Relaxed structures: CdAl2S4

One point defect at a time was put into CdAl2S4: S vacancy; Cd vacancy; Al interstitial. The perfect cell has 28 atoms. Its lattice was held, and the atoms relaxed.

CdAl2S4 (Fd-3m), relaxed in LDA (Quantum ESPRESSO):
{"group": "Fd-3m", "origin": 2, "cell": {"a": 10.169}, "sites": [["Al", "16c", 0, 0, 0], ["Cd", "8b", 0.125, 0.125, 0.625], ["S", "32e", 0.014, 0.014, 0.236]]}

A neutral S vacancy in CdAl2S4 (Fd-3m), 28-atom cell, relaxed in LDA (Quantum ESPRESSO):
27
Lattice="0 -5.0845 -5.0845 0 -5.0845 5.0845 -10.1691 0 0" pbc="T T T"
S -6.247 -4.002 -3.956
S -1.528 -3.764 -3.548
S -6.434 -6.447 -1.334
S -1.528 -1.536 -1.321
Al -8.831 -6.391 -1.219
Al -1.152 -3.894 -1.191
S -1.146 -6.262 -1.066
S -8.994 -3.979 -1.105
S -6.247 -1.128 -1.083
Cd -4.533 -4.371 -0.713
Cd -0.068 -0.048 0.048
S -4 -1.125 1.125
Al -3.9 -8.869 1.198
S -9.11 -6.261 1.176
S -1.146 -4.019 1.177
Al -1.393 -6.423 1.339
Al -8.831 -3.866 1.307
S -3.791 -6.518 1.434
S -6.434 -3.751 1.363
Al -6.397 -1.363 1.363
S -8.798 -1.458 1.458
Cd -7.589 -7.612 2.528
Cd -2.533 -2.494 2.494
S -8.778 -3.715 3.715
Al -3.9 -6.283 3.784
Al -6.356 -3.766 3.766
S -3.946 -3.928 3.928

A neutral Cd vacancy in CdAl2S4 (Fd-3m), 28-atom cell, spin-polarized, relaxed in LDA (Quantum ESPRESSO):
{"group": "P-4m2", "cell": {"a": 7.191, "c": 10.169}, "sites": [["Al", "4j", 0, 0.2489, 0.8682], ["Al", "4k", 0.2456, 0.5, 0.6227], ["Cd", "1b", 0.5, 0.5, 0], ["Cd", "2g", 0, 0.5, 0.2524], ["S", "4j", 0, 0.2233, 0.1093], ["S", "4j", 0, 0.2737, 0.6342], ["S", "4k", 0.223, 0.5, 0.8601], ["S", "4k", 0.2801, 0.5, 0.3878]]}

A neutral Al interstitial in CdAl2S4 (Fd-3m), 28-atom cell, relaxed in LDA (Quantum ESPRESSO):
29
Lattice="0 -5.0845 -5.0845 0 -5.0845 5.0845 -10.1691 0 0" pbc="T T T"
Cd -10.141 -5.157 -4.998
S -3.825 -6.268 -3.887
S -6.166 -4.083 -3.814
Al -6.198 -6.449 -3.707
Al -3.683 -3.863 -3.725
S -8.64 -6.543 -3.612
Cd -2.511 -7.723 -2.433
S -8.737 -8.815 -1.34
Al -8.884 -6.428 -1.254
Al -1.174 -3.804 -1.267
S -3.534 -3.733 -1.338
S -6.385 -6.61 -1.239
S -1.088 -6.212 -1.155
Al -3.683 -1.346 -1.207
Al -6.319 -9.035 -1.12
S -8.972 -3.979 -1.092
S -3.894 -9.131 -1.024
Cd -5.971 -4.05 -1.02
S -6.166 -1.257 -0.987
S -9.112 -6.179 1.108
Al -5.912 -6.151 1.08
S -1.088 -3.916 1.142
Al -1.267 -6.301 1.23
S -1.328 -8.721 1.42
S -3.675 -6.484 1.413
Al -8.884 -3.817 1.358
S -6.385 -3.832 1.539
Cd -7.737 -7.559 2.488
S -1.328 -6.491 3.65
